Monoclinic W2PtSi3 from first principles

This crystal was derived from W2GeSi3 (Cm; itself made from WSi2 by substitution) by replacing Ge by Pt.

r2SCAN: meta-GGA DFT (VASP), gave the structure
PBEsol: plane-wave DFT (VASP), relaxed for itself
PET-OMAD-S: machine-learned potential, relaxed for itself

Computing times, on virtual CPUs of a shared Intel Xeon server
Method | k-points | One run
r2SCAN (VASP) | 12×12×6 | not given
r2SCAN (GPAW) | 12×12×6 | 6 min on 8 CPUs
PBEsol (VASP) | 12×12×6 | not given
TPSS (VASP) | 12×12×6 | not given
PET-OMAD-S | n/a | under 1 s on 1 CPU
One run is the wall time to compute the 6-atom cell from scratch, at fixed geometry with those k-points, plus any analysis of its bands, orbitals and charges, which differs between methods.

The density of states is a broadened average over interpolated bands, and can be 20% or more from the value at the Fermi level itself.

The crystal is monoclinic (Cm). Its primitive cell in POSCAR format:
W2PtSi3
1.0
1.68 -1.5556 3.9234
1.68 1.5556 3.9234
-6.9682 0 0.0987
Si Pt W
3 1 2
Direct
0.3366 0.3366 0.1603
0.3235 0.3235 0.6675
0.6773 0.6773 0.839
0.6569 0.6569 0.3245
0.0034 0.0034 0.9682
0.0023 0.0023 0.5404

Method | Formation energy (eV/atom) | Volume per atom (Å³) | Bulk modulus (GPa) | Density of states at E_F (states/eV per atom)
r2SCAN | −0.075 | 14.26 | n/a | 0.43
PBEsol | −0.204 | 14.11 | n/a | 0.47
PET-OMAD-S | −0.226 | 14.01 | 225 | n/a

It has no band gap in r2SCAN, and the states at the Fermi level are mainly W d and Pt d.

At 0 K, PET-OMAD-S finds it unstable, with imaginary vibration in a supercell of 48 atoms (down to 57i cm⁻¹).